BaSrFe2O6 (Fm-3m)

BaSrFe2O6 was modelled from BaFeO3 (Pm-3m) by replacing 50% of the Ba by Sr in an ordered pattern.

Method
Our DFT code relaxed the cell in r2SCAN, with our DFT code's soft PAW datasets, plane waves to 500 eV, Gaussian smearing of 0.1 eV. A copy was also relaxed with the hybrid HSE06 (our DFT code) and PBEsol (our DFT code).

Computing times, on virtual CPUs of a shared AMD EPYC server
Method | k-points | One run
r2SCAN (our DFT code) | 8×8×8 | 46 s on 1 CPU
r2SCAN (VASP) | 8×8×8 | not given
PBEsol (our DFT code) | 8×8×8 | 38 s on 1 CPU
r2SCAN+SOC (VASP) | 8×8×8 | not given
rSCAN (GPAW) | 8×8×8 | not given
SCAN+rVV10 (VASP) | 8×8×8 | not given
HSE06 (our DFT code) | 8×8×8 | 34 s on 16 CPUs
PBEsol+DMFT (w2dynamics) | 14×14×14 | not given
One run is the wall time to compute the 10-atom cell from scratch, at fixed geometry with those k-points, plus any analysis of its bands, orbitals and charges, which differs between methods. DMFT's k-points and times are for primitive cells, which can have fewer atoms, and one run covers its bands and all the iterations of its loop.

r2SCAN tends to overstate a metal's moments. HSE06 tends to make a metal's bands too wide and its moments too large, so a GGA is often nearer to measurement. Bulk BaSrFe2O6 was computed with parallel spins. At its relaxed geometry under PBEsol, the lower of two antiparallel starts ends about 35 meV per magnetic atom higher, and no other order was tried. That test may not hold for r2SCAN, which finds much larger moments.

Structure
The crystal is cubic (Fm-3m). Its primitive cell in fractional coordinates:
a, b, c = 5.498, 5.498, 5.498 Å; α, β, γ = 60°, 90°, 60°
O 0 0.5 0
O 0.5 0.5 0.5
O 0.5 0 0
O 0 0 0.5
O 0 0.5 0.5
O 0.5 0.5 0
Fe 0.25 0.5 0.75
Fe 0.75 0.5 0.25
Sr 0 0 0
Ba 0.5 0 0.5

Properties
Method | Formation energy (eV/atom) | Spin moment per atom (μB) | Volume per atom (Å³) | Bulk modulus (GPa)
r2SCAN | −2.230 | 0.80 | 11.75 | n/a
HSE06 | −2.002 | 0.80 | 11.77 | 160
PBEsol | −2.056 | 0.69 | 11.31 | 164

It has no band gap in r2SCAN, and the states at the Fermi level are mainly Fe d and O p. It has none in HSE06 either. Dynamical mean-field theory (PBEsol+DMFT in w2dynamics; U = 7.2 eV and J = 0.82 eV on Fe d; a static U of 8 eV on O p) describes the paramagnet at 600 K. Such results depend on U and J, and some true Mott insulators stay metals. The paramagnet is a bad metal, in which d electrons of Fe scatter too strongly to form quasiparticles, so it has no mass enhancement. It has unscreened d moments of up to 3.8 μB.

Stability
At 0 K, r2SCAN finds it unstable, with imaginary vibration at the zone centre (down to 220i cm⁻¹), though PBEsol finds no imaginary vibration at the zone centre. Its r2SCAN energy of mixing from BaFeO3 and SrFeO3 in the Pm-3m structure is +10 meV/atom.